Relaxed structures: Sc2In2Al3N7

A uniaxial stress strained Sc2In2Al3N7 along [010]. Positive strain is tensile. Indices refer to the conventional cell of the ordered crystal (Cm). The atoms and the rest of the lattice relaxed, so that the only stress is the imposed one.

Sc2In2Al3N7 (Cm), unstable to distortion according to a learned potential, relaxed in r2SCAN (VASP):
{"group": "Cm", "cell": {"a": 9.768, "b": 4.439, "c": 6.9, "beta": 98.56}, "sites": [["Al", "2a", 0.0004, 0, 0.9906], ["Al", "2a", 0.0626, 0.5, 0.7123], ["Al", "2a", 0.356, 0.5, 0.5853], ["In", "2a", 0.2161, 0.5, 0.1467], ["In", "2a", 0.2821, 0, 0.8521], ["N", "2a", 0.0057, 0.5, 0.9827], ["N", "2a", 0.0528, 0, 0.7187], ["N", "2a", 0.1506, 0.5, 0.462], ["N", "2a", 0.2024, 0, 0.14], ["N", "2a", 0.2933, 0.5, 0.8448], ["N", "2a", 0.3672, 0, 0.567], ["N", "2a", 0.4371, 0.5, 0.2766], ["Sc", "2a", 0.1432, 0, 0.439], ["Sc", "2a", 0.4305, 0, 0.2822]]}

Sc2In2Al3N7 (Cm), -0.8% uniaxial strain along [010], relaxed in r2SCAN (VASP):
{"group": "Cm", "cell": {"a": 9.793, "b": 4.403, "c": 6.918, "beta": 98.6}, "sites": [["Al", "2a", 0.0005, 0, 0.9906], ["Al", "2a", 0.0617, 0.5, 0.712], ["Al", "2a", 0.3558, 0.5, 0.5863], ["In", "2a", 0.2161, 0.5, 0.1469], ["In", "2a", 0.2819, 0, 0.8522], ["N", "2a", 0.0057, 0.5, 0.9826], ["N", "2a", 0.0528, 0, 0.7185], ["N", "2a", 0.1505, 0.5, 0.4625], ["N", "2a", 0.2026, 0, 0.1401], ["N", "2a", 0.2939, 0.5, 0.8452], ["N", "2a", 0.3671, 0, 0.5668], ["N", "2a", 0.4377, 0.5, 0.2753], ["Sc", "2a", 0.1431, 0, 0.439], ["Sc", "2a", 0.4304, 0, 0.282]]}

Sc2In2Al3N7 (Cm), -0.8% uniaxial strain along [010], relaxed in PBEsol (VASP):
{"group": "Cm", "cell": {"a": 9.77, "b": 4.392, "c": 6.891, "beta": 98.53}, "sites": [["Al", "2a", 0.0002, 0, 0.9911], ["Al", "2a", 0.0631, 0.5, 0.7125], ["Al", "2a", 0.3568, 0.5, 0.5813], ["In", "2a", 0.2162, 0.5, 0.1478], ["In", "2a", 0.2818, 0, 0.8515], ["N", "2a", 0.0052, 0.5, 0.9841], ["N", "2a", 0.0532, 0, 0.7185], ["N", "2a", 0.1495, 0.5, 0.4611], ["N", "2a", 0.2025, 0, 0.1411], ["N", "2a", 0.2929, 0.5, 0.8444], ["N", "2a", 0.3666, 0, 0.5655], ["N", "2a", 0.4376, 0.5, 0.2799], ["Sc", "2a", 0.1437, 0, 0.4393], ["Sc", "2a", 0.4307, 0, 0.2821]]}

Sc2In2Al3N7 (Cm), -1.6% uniaxial strain along [010], relaxed in r2SCAN (VASP):
{"group": "Cm", "cell": {"a": 9.82, "b": 4.367, "c": 6.937, "beta": 98.62}, "sites": [["Al", "2a", 0.0005, 0, 0.9905], ["Al", "2a", 0.0606, 0.5, 0.7116], ["Al", "2a", 0.3556, 0.5, 0.5872], ["In", "2a", 0.2161, 0.5, 0.1471], ["In", "2a", 0.2816, 0, 0.8522], ["N", "2a", 0.0058, 0.5, 0.9824], ["N", "2a", 0.0529, 0, 0.7183], ["N", "2a", 0.1505, 0.5, 0.4632], ["N", "2a", 0.2029, 0, 0.1403], ["N", "2a", 0.2948, 0.5, 0.8457], ["N", "2a", 0.3669, 0, 0.5665], ["N", "2a", 0.4384, 0.5, 0.2742], ["Sc", "2a", 0.1431, 0, 0.439], ["Sc", "2a", 0.4303, 0, 0.2818]]}

Sc2In2Al3N7 (Cm), -1.6% uniaxial strain along [010], relaxed in PBEsol (VASP):
{"group": "Cm", "cell": {"a": 9.795, "b": 4.356, "c": 6.908, "beta": 98.54}, "sites": [["Al", "2a", 0.0003, 0, 0.9909], ["Al", "2a", 0.0623, 0.5, 0.7122], ["Al", "2a", 0.3567, 0.5, 0.5819], ["In", "2a", 0.2163, 0.5, 0.148], ["In", "2a", 0.2816, 0, 0.8515], ["N", "2a", 0.0052, 0.5, 0.984], ["N", "2a", 0.0532, 0, 0.7183], ["N", "2a", 0.1495, 0.5, 0.4617], ["N", "2a", 0.2026, 0, 0.1411], ["N", "2a", 0.2936, 0.5, 0.8447], ["N", "2a", 0.3664, 0, 0.5652], ["N", "2a", 0.4381, 0.5, 0.2793], ["Sc", "2a", 0.1436, 0, 0.4392], ["Sc", "2a", 0.4305, 0, 0.282]]}

Sc2In2Al3N7 (Cm), -2.4% uniaxial strain along [010], relaxed in r2SCAN (VASP):
{"group": "Cm", "cell": {"a": 9.849, "b": 4.332, "c": 6.957, "beta": 98.65}, "sites": [["Al", "2a", 0.0005, 0, 0.9904], ["Al", "2a", 0.0595, 0.5, 0.7112], ["Al", "2a", 0.3554, 0.5, 0.5882], ["In", "2a", 0.2162, 0.5, 0.1473], ["In", "2a", 0.2813, 0, 0.8523], ["N", "2a", 0.0059, 0.5, 0.9821], ["N", "2a", 0.0529, 0, 0.7181], ["N", "2a", 0.1505, 0.5, 0.464], ["N", "2a", 0.2032, 0, 0.1404], ["N", "2a", 0.2958, 0.5, 0.8462], ["N", "2a", 0.3667, 0, 0.5663], ["N", "2a", 0.4391, 0.5, 0.2729], ["Sc", "2a", 0.143, 0, 0.439], ["Sc", "2a", 0.4301, 0, 0.2816]]}

Sc2In2Al3N7 (Cm), -2.4% uniaxial strain along [010], relaxed in PBEsol (VASP):
{"group": "Cm", "cell": {"a": 9.824, "b": 4.321, "c": 6.925, "beta": 98.55}, "sites": [["Al", "2a", 0.0003, 0, 0.9905], ["Al", "2a", 0.0612, 0.5, 0.7116], ["Al", "2a", 0.3567, 0.5, 0.5824], ["In", "2a", 0.2163, 0.5, 0.1482], ["In", "2a", 0.2813, 0, 0.8514], ["N", "2a", 0.0053, 0.5, 0.9839], ["N", "2a", 0.0534, 0, 0.7182], ["N", "2a", 0.1494, 0.5, 0.4625], ["N", "2a", 0.2025, 0, 0.1411], ["N", "2a", 0.2949, 0.5, 0.8454], ["N", "2a", 0.3663, 0, 0.565], ["N", "2a", 0.4386, 0.5, 0.279], ["Sc", "2a", 0.1436, 0, 0.4392], ["Sc", "2a", 0.4304, 0, 0.2817]]}

Sc2In2Al3N7 (Cm), -2.4% uniaxial strain along [010], other dimensions held, relaxed in r2SCAN (VASP):
{"group": "Cm", "cell": {"a": 9.768, "b": 4.332, "c": 6.901, "beta": 98.58}, "sites": [["Al", "2a", 0.0003, 0, 0.9905], ["Al", "2a", 0.0617, 0.5, 0.7121], ["Al", "2a", 0.3564, 0.5, 0.5852], ["In", "2a", 0.2159, 0.5, 0.1476], ["In", "2a", 0.2816, 0, 0.8518], ["N", "2a", 0.0053, 0.5, 0.9829], ["N", "2a", 0.0529, 0, 0.7185], ["N", "2a", 0.1506, 0.5, 0.4629], ["N", "2a", 0.2023, 0, 0.1402], ["N", "2a", 0.2937, 0.5, 0.8449], ["N", "2a", 0.3672, 0, 0.5664], ["N", "2a", 0.438, 0.5, 0.276], ["Sc", "2a", 0.1435, 0, 0.4393], ["Sc", "2a", 0.4304, 0, 0.2818]]}

Sc2In2Al3N7 (Cm), -2.4% uniaxial strain along [010], other dimensions held, relaxed in PBEsol (VASP):
{"group": "Cm", "cell": {"a": 9.746, "b": 4.321, "c": 6.875, "beta": 98.52}, "sites": [["Al", "2a", 0, 0, 0.9911], ["Al", "2a", 0.063, 0.5, 0.7126], ["Al", "2a", 0.3572, 0.5, 0.5806], ["In", "2a", 0.2162, 0.5, 0.1484], ["In", "2a", 0.2814, 0, 0.8512], ["N", "2a", 0.0048, 0.5, 0.9843], ["N", "2a", 0.0532, 0, 0.7185], ["N", "2a", 0.1496, 0.5, 0.4616], ["N", "2a", 0.2022, 0, 0.1411], ["N", "2a", 0.2928, 0.5, 0.8443], ["N", "2a", 0.3667, 0, 0.5651], ["N", "2a", 0.4382, 0.5, 0.28], ["Sc", "2a", 0.1441, 0, 0.4394], ["Sc", "2a", 0.4306, 0, 0.2816]]}
